Relaxed structures: Ga2PAs

A uniaxial stress strained Ga2PAs along [010]. Positive strain is tensile. Indices refer to the conventional cell of the ordered crystal (Pmn21). On the cubic axes of the simpler crystal in which P and As aren't told apart, [010] is of the type <110>. The atoms and the rest of the lattice relaxed, so that the only stress is the imposed one.

Ga2PAs (Pmn21), +0.8% uniaxial strain along [010], relaxed in PBEsol (VASP):
{"group": "Pmn2_1", "cell": {"a": 3.925, "b": 7.915, "c": 5.514}, "sites": [["As", "2a", 0, 0.1286, 0.249], ["Ga", "2a", 0, 0.3819, 0.992], ["Ga", "2a", 0, 0.8677, 0.0094], ["P", "2a", 0, 0.6208, 0.2497]]}

Ga2PAs (Pmn21), +1.6% uniaxial strain along [010], relaxed in PBEsol (VASP):
{"group": "Pmn2_1", "cell": {"a": 3.924, "b": 7.978, "c": 5.495}, "sites": [["As", "2a", 0, 0.1285, 0.2483], ["Ga", "2a", 0, 0.3819, 0.9926], ["Ga", "2a", 0, 0.8676, 0.0099], ["P", "2a", 0, 0.6209, 0.2492]]}

Ga2PAs (Pmn21), +2.4% uniaxial strain along [010], relaxed in PBEsol (VASP):
{"group": "Pmn2_1", "cell": {"a": 3.924, "b": 8.041, "c": 5.473}, "sites": [["As", "2a", 0, 0.1284, 0.2477], ["Ga", "2a", 0, 0.382, 0.9932], ["Ga", "2a", 0, 0.8675, 0.0103], ["P", "2a", 0, 0.621, 0.2488]]}

Ga2PAs (Pmn21), +2.4% uniaxial strain along [010], other dimensions held, relaxed in PBEsol (VASP):
{"group": "Pmn2_1", "cell": {"a": 3.925, "b": 8.041, "c": 5.534}, "sites": [["As", "2a", 0, 0.1285, 0.2479], ["Ga", "2a", 0, 0.382, 0.9932], ["Ga", "2a", 0, 0.8675, 0.0102], ["P", "2a", 0, 0.6209, 0.2487]]}
